Relaxed structures: HPbOBr

Films of HPbOBr with (100) faces were cut to different thicknesses. Each has the bulk's composition, and bare surfaces. Indices refer to the conventional cell of the ordered crystal (Pnma). The in-plane lattice was held at the bulk's, and all atoms relaxed.

The (100) surface of HPbOBr (Pnma), 3.6 Å film, relaxed in PBEsol (VASP):
8
Lattice="4.0514 0 0 0 10.0013 0 0 0 15.8231" pbc="T T F"
H 3.039 4.032 5.711
O 3.039 5.007 5.816
Pb 1.013 5.581 6.889
Br 1.013 2.918 7.872
Br 3.039 7.919 7.951
Pb 3.039 0.581 8.934
O 1.013 0.006 10.007
H 1.013 9.033 10.112

The (100) surface of HPbOBr (Pnma), 10.9 Å film, relaxed in PBEsol (VASP):
24
Lattice="4.0514 0 0 0 10.0013 0 0 0 23.1171" pbc="T T F"
Br 3.039 8.243 6.658
O 3.039 4.891 6.837
H 3.039 3.951 7.114
Pb 1.013 5.856 7.61
Pb 3.039 0.721 8.334
H 1.013 8.815 8.261
O 1.013 9.568 8.9
Br 1.013 3.213 9.212
Br 3.039 6.756 10.21
O 3.039 0.32 10.662
H 3.039 1.111 11.246
Pb 1.013 9.099 11.268
Pb 3.039 4.099 11.849
H 1.013 6.112 11.871
O 1.013 5.321 12.455
Br 1.013 1.756 12.907
Br 3.039 8.214 13.905
O 3.039 4.567 14.217
Pb 1.013 5.721 14.783
H 3.039 3.814 14.856
Pb 3.039 0.856 15.508
H 1.013 8.951 16.003
O 1.013 9.891 16.28
Br 1.013 3.243 16.46
